Relaxed structures: HfSi2O6

Shear strain was applied to HfSi2O6 between [100] and [001]. The strain is the decrease of the right angle between them, in hundredths of a radian. Indices refer to the conventional cell of the ordered crystal (C222). Only the atoms relaxed in the strained cells.

HfSi2O6 (C222), +1.2% shear strain between [100] and [001], relaxed in PBEsol (VASP):
{"group": "C2", "cell": {"a": 5.189, "b": 9.831, "c": 5.983, "beta": 90.69}, "sites": [["Hf", "2a", 0, 0.5019, 0], ["O", "2b", 0, 0.2201, 0.5], ["O", "2b", 0, 0.7739, 0.5], ["O", "4c", 0.2004, 0.3846, 0.1928], ["O", "4c", 0.2103, 0.6182, 0.8174], ["Si", "4c", 0.2472, 0.2492, 0.3437]]}

HfSi2O6 (C222), +2.4% shear strain between [100] and [001], relaxed in PBEsol (VASP):
{"group": "C2", "cell": {"a": 5.189, "b": 9.831, "c": 5.984, "beta": 91.38}, "sites": [["Hf", "2a", 0, 0.5037, 0], ["O", "2b", 0, 0.2172, 0.5], ["O", "2b", 0, 0.7711, 0.5], ["O", "4c", 0.1952, 0.3859, 0.1977], ["O", "4c", 0.2147, 0.6197, 0.8223], ["Si", "4c", 0.2444, 0.2484, 0.3437]]}

HfSi2O6 (C222), +3.6% shear strain between [100] and [001], relaxed in PBEsol (VASP):
{"group": "C2", "cell": {"a": 5.189, "b": 9.831, "c": 5.984, "beta": 92.06}, "sites": [["Hf", "2a", 0, 0.5055, 0], ["O", "2b", 0, 0.2146, 0.5], ["O", "2b", 0, 0.7688, 0.5], ["O", "4c", 0.1904, 0.3868, 0.2018], ["O", "4c", 0.2184, 0.621, 0.8264], ["Si", "4c", 0.2419, 0.2477, 0.3437]]}
